Ba4CuAuAs2 (P4/nmm)

Ba4CuAuAs2 was built from Ba2AuP (Fm-3m) by replacing P by As, then making a 2 + 2 superlattice of Au and Cu (001) planes (on the ordered crystal's own axes).

Structure relaxed by HSE06 in the program VASP. Also run on that structure: mTASK (VASP). Relaxed separately: r2SCAN (VASP) and the machine-learned potential SevenNet-0.

Computing times, on virtual CPUs of a shared Intel Xeon server
Method | k-points | One run
HSE06 (VASP) | 3×3×1 | 5.4 min on 16 CPUs
r2SCAN (VASP) | 4×4×2 | 3.9 min on 12 CPUs
r2SCAN+D4 (VASP) | 4×4×2 | 55 min on 4 CPUs
mTASK (VASP) | 4×4×2 | 7.1 min on 4 CPUs
PBE0 (VASP) | 3×3×1 | 3.7 min on 12 CPUs
SevenNet-0 | n/a | under 1 s on 1 CPU
One run is the wall time to compute the 16-atom cell from scratch, at fixed geometry with those k-points, plus any analysis of its bands, orbitals and charges, which differs between methods. Semilocal runs correct the energies, forces and stresses of HSE06 (VASP) for a coarse k-mesh, and a single run's time leaves them out.

mTASK is a more strongly nonlocal form of the meta-GGA TASK, made for the gaps of low-dimensional materials. The HSE06 k-mesh is coarse, which can put its gap about 0.05 eV off.

The crystal is tetragonal (P4/nmm). Its primitive cell in POSCAR format:
Ba4CuAuAs2
1.0
0.001 -5.6298 0.0003
-5.6298 -0.001 -0.0003
0.001 -0.001 -15.9377
As Ba Cu Au
4 8 2 2
Direct
0.5 0.5 0.9988
0.5 0.5 0.5012
0 0 0.2488
0 0 0.7512
0.5 0 0.875
0.5 0 0.375
0 0.5 0.1242
0 0.5 0.6258
0 0.5 0.875
0 0.5 0.375
0.5 0 0.1242
0.5 0 0.6258
0 0 0.9996
0.5 0.5 0.7504
0 0 0.5003
0.5 0.5 0.2497

At 0 K, SevenNet-0 finds a vibration that is very soft or unstable.

Method | Band gap (eV) | Formation energy (eV/atom) | Volume per atom (Å³) | Harmonic-mean hole mass (m_e)
HSE06 | 0.72 | −0.878 | 31.57 | n/a
r2SCAN | 0.65 | −0.926 | 31.40 | 0.36
SevenNet-0 | n/a | −0.775 | 32.41 | n/a
mTASK | 1.25 | n/a | n/a | 0.40

In HSE06 the gap is indirect. Local-orbital PBEsol+D3(BJ) in the program PySCF disagrees on the band gap, giving 0.27 eV.